Crystal record: Ag12In3Sn (Im-3m)

Ag12In3Sn was built from Ag3In (Pm-3m) by replacing 25% of the In by Au in an ordered pattern, then replacing Au by Sn.

r2SCAN: meta-GGA DFT (VASP), gave the structure
PBEsol: plane-wave DFT (VASP), relaxed for itself
PET-OMAD-S: machine-learned potential, relaxed for itself

Computing times, on virtual CPUs of a shared AMD EPYC server
Method | k-points | One run
r2SCAN (VASP) | 5×5×5 | 3 min on 4 CPUs
PBEsol (VASP) | 5×5×5 | 3.1 min on 1 CPU
TM (VASP) | 5×5×5 | 3.9 min on 2 CPUs
PET-OMAD-S | n/a | under 1 s on 1 CPU
One run is the wall time to compute the 16-atom cell from scratch, at fixed geometry with those k-points, plus any analysis of its bands, orbitals and charges, which differs between methods.

The density of states is a broadened average over interpolated bands, and can be 20% or more from the value at the Fermi level itself.

The crystal is cubic, Im-3m (No. 229), with a = 8.395 Å. Its sites are Ag 24h (0, 0.251, 0.251); Sn 2a (0, 0, 0); In 6b (0, 0, 1/2).

At 0 K, PET-OMAD-S finds no imaginary vibration at the zone centre.

Method | Formation energy (eV/atom) | Volume per atom (Å³) | Bulk modulus (GPa) | Density of states within 0.4 eV of E_F (states/eV per atom)
r2SCAN | −0.018 | 18.49 | n/a | 0.30
PBEsol | −0.049 | 17.84 | n/a | 0.31
PET-OMAD-S | −0.045 | 17.90 | 99 | n/a

It has no band gap in r2SCAN.